Orthorhombic Ag2TiSe3 from first principles

Ag2TiSe3 was built from Ag2SnSe3 (Cmc21) by replacing Sn by Ti.

PBEsol: plane-wave DFT (VASP), gave the structure
HSE06: hybrid DFT (VASP), at the PBEsol geometry
MACE-MPA-0: machine-learned potential, relaxed for itself
r2SCAN: meta-GGA DFT (GPAW), at the PBEsol geometry

Computing times, on virtual CPUs of a shared Intel Xeon server
Method | k-points | One run
PBEsol (VASP) | 5×5×5 | not given
r2SCAN (GPAW) | 5×5×5 | 14 min on 8 CPUs
TASK (VASP) | 5×5×5 | not given
HSE06 (VASP) | 3×3×3 | not given
MACE-MPA-0 | n/a | under 1 s on 1 CPU
PBEsol+DMFT (w2dynamics) | 6×6×6 | not given
One run is the wall time to compute the 12-atom cell from scratch, at fixed geometry with those k-points, plus any analysis of its bands, orbitals and charges, which differs between methods. DMFT's k-points and times are for primitive cells, which can have fewer atoms, and one run covers its bands and all the iterations of its loop.

Property | Method and value
Band gap (eV) | PBEsol gives 0.24, HSE06 gives 0.93, r2SCAN gives 0.42
Formation energy (eV/atom) | PBEsol gives −0.480, MACE-MPA-0 gives −0.542
Volume per atom (Å³) | PBEsol gives 23.49, MACE-MPA-0 gives 27.16
Bulk modulus (GPa) | MACE-MPA-0 gives 34

Dynamical mean-field theory (PBEsol+DMFT in w2dynamics; U = 3.7 eV and J = 0.57 eV on Ti d; a static U of 3 eV on Se p) describes the paramagnet at 600 K. Such results depend on U and J, and a gap is typically 0.6 eV off. The paramagnet is an insulator, whose states are 12% Ti d just below the gap and 79% just above. It has a gap of about 0.4 eV and no large unscreened d moment.

At 0 K, MACE-MPA-0 finds no imaginary vibration at the zone centre.

The crystal is orthorhombic (Cmc21). Its primitive cell in POSCAR format:
Ag2TiSe3
1.0
5.7752 -3.509 0
5.7752 3.509 0
0 0 6.9555
Se Ag Ti
6 4 2
Direct
0.6423 0.3577 0.7839
0.3577 0.6423 0.2839
0.0261 0.3119 0.3915
0.9739 0.6881 0.8915
0.6881 0.9739 0.3915
0.3119 0.0261 0.8915
0.9285 0.34 0.0388
0.0715 0.66 0.5388
0.66 0.0715 0.0388
0.34 0.9285 0.5388
0.6729 0.3271 0.4326
0.3271 0.6729 0.9326

Ti has 4 Se at 2.36 to 2.45 Å; Ag has 4 Se at 2.52 to 2.71 Å.